Relaxed structures: Fe3HgC

In Fe3HgC, every Fe atom was replaced by Ni or Ru. Each began in the structure of Fe3HgC, and the atoms and the lattice relaxed within its symmetry.

Ru3HgC (Pm-3m), held on the lattice of Fe3HgC, relaxed in PBE (VASP):
{"group": "Pm-3m", "cell": {"a": 3.928}, "sites": [["C", "1b", 0.5, 0.5, 0.5], ["Hg", "1a", 0, 0, 0], ["Ru", "3c", 0, 0.5, 0.5]]}
